Computed properties of CoAuCuIn (F-43m)

CoAuCuIn was derived from CoNiCuIn (F-43m; itself made from Co2NiAl by substitution) by replacing Ni by Au.

How was it computed?
The geometry is from LDA (VASP, 500 eV cutoff) under symmetry constraints. Single-point runs followed with r2SCAN (VASP) and revPBE (ABINIT). Values from the machine-learned potential PET-OMat-S follow a separate relaxation.

Computing times, on virtual CPUs of a shared server
Method | k-points | One run
LDA (VASP) | 11×11×11 | not given
revPBE (ABINIT) | 11×11×11 | 16 min on 2 CPUs
r2SCAN (VASP) | 11×11×11 | not given
PET-OMat-S | n/a | under 1 s on 1 CPU
One run is the wall time to compute the 4-atom cell from scratch, at fixed geometry with those k-points, plus any analysis of its bands, orbitals and charges, which differs between methods.

The density of states is a broadened average over interpolated bands, and can be 20% or more from the value at the Fermi level itself. The Fermi velocity is from interpolated bands, which at times puts it 10 to 20% too low. The spins were started parallel, and another order may lie lower.

What does the calculation predict?
Property | Method and value
Formation energy (eV/atom) | LDA gives 0.049, PET-OMat-S gives 0.085
Spin moment per atom (μB) | LDA gives 0.10, r2SCAN gives 0.42, revPBE gives 0.16
Volume per atom (Å³) | LDA gives 14.07, PET-OMat-S gives 15.21
Bulk modulus (GPa) | PET-OMat-S gives 123
Density of states at E_F (states/eV per atom) | LDA gives 0.68, r2SCAN gives 0.44, revPBE gives 0.67
Mean Fermi velocity (10⁵ m/s) | LDA gives 4.5, r2SCAN gives 7.1, revPBE gives 4.4

It has no band gap in LDA, and the states at the Fermi level are mainly Co d.

What is known of its stability?
At 0 K, PET-OMat-S finds a vibration that is very soft or unstable. In LDA it is unstable against its elements.

Where are the atoms?
data_CoAuCuIn
_symmetry_space_group_name_H-M 'F-43m'
_symmetry_Int_Tables_number 216
_cell_length_a 6.083
_cell_length_b 6.083
_cell_length_c 6.083
_cell_angle_alpha 90
_cell_angle_beta 90
_cell_angle_gamma 90
loop_
_atom_site_label
_atom_site_fract_x
_atom_site_fract_y
_atom_site_fract_z
Co1 0.25 0.25 0.75
Au1 0 0 0.5
Cu1 0.25 0.25 0.25
In1 0 0 0